PtPd3As (C2/m)

PtPd3As was derived from PtPd3P (C2/m) by replacing P by As.

How was it computed?
r2SCAN: meta-GGA DFT (VASP), gave the structure
HSE06: hybrid DFT (VASP), at the r2SCAN geometry
PBEsol: plane-wave DFT (VASP), relaxed for itself
PET-MAD-S 1.6: machine-learned potential, relaxed for itself

Computing times, on virtual CPUs of a shared Intel Xeon server
Method | k-points | One run
r2SCAN (VASP) | 6×6×6 | not given
PBEsol (VASP) | 6×6×6 | not given
LAK (VASP) | 6×6×6 | not given
HSE06 (VASP) | 6×6×6 | not given
PET-MAD-S 1.6 | n/a | under 1 s on 1 CPU
PBEsol+DMFT (w2dynamics) | 8×6×6 | 19 min on 8 CPUs
One run is the wall time to compute the 10-atom cell from scratch, at fixed geometry with those k-points, plus any analysis of its bands, orbitals and charges, which differs between methods. HSE06 (VASP) takes its exact exchange from every second k-point along each axis. DMFT's k-points and times are for primitive cells, which can have fewer atoms, and one run covers its bands and all the iterations of its loop.

HSE06 tends to make a metal's bands too wide and its moments too large, so a GGA is often nearer to measurement. The density of states is a broadened average over interpolated bands, and can be 20% or more from the value at the Fermi level itself.

Where are the atoms?
data_PtPd3As
_symmetry_space_group_name_H-M 'C2/m'
_symmetry_Int_Tables_number 12
_cell_length_a 7.984
_cell_length_b 8.002
_cell_length_c 5.409
_cell_angle_alpha 90
_cell_angle_beta 111.7
_cell_angle_gamma 90
loop_
_atom_site_label
_atom_site_fract_x
_atom_site_fract_y
_atom_site_fract_z
As1 0.75 0 0.0074
Pd1 0.0754 0 0.296
Pd2 0.3228 0.2491 0.2926
Pt1 0.5724 0 0.2982

What does the calculation predict?
Method | Formation energy (eV/atom) | Volume per atom (Å³) | Bulk modulus (GPa) | Density of states within 0.4 eV of E_F (states/eV per atom)
r2SCAN | −0.288 | 16.06 | n/a | 0.48
HSE06 | n/a | n/a | n/a | 0.32
PBEsol | −0.258 | 15.68 | n/a | 0.51
PET-MAD-S 1.6 | −0.277 | 16.05 | 157 | n/a

It has no band gap in r2SCAN, and the states at the Fermi level are mainly Pd d. It has none in HSE06 either. Dynamical mean-field theory (PBEsol+DMFT in w2dynamics; U = 5.1 eV and J = 0.7 eV on Pd d; a static U of 2 eV on As p) describes the paramagnet at 600 K. Such results depend on U and J, and some true Mott insulators stay metals. The paramagnet is a Fermi liquid. It has a mass enhancement of 1.0 and no large unscreened d moment.

What is known of its stability?
At 0 K, PET-MAD-S 1.6 finds no imaginary vibration in a supercell of 80 atoms.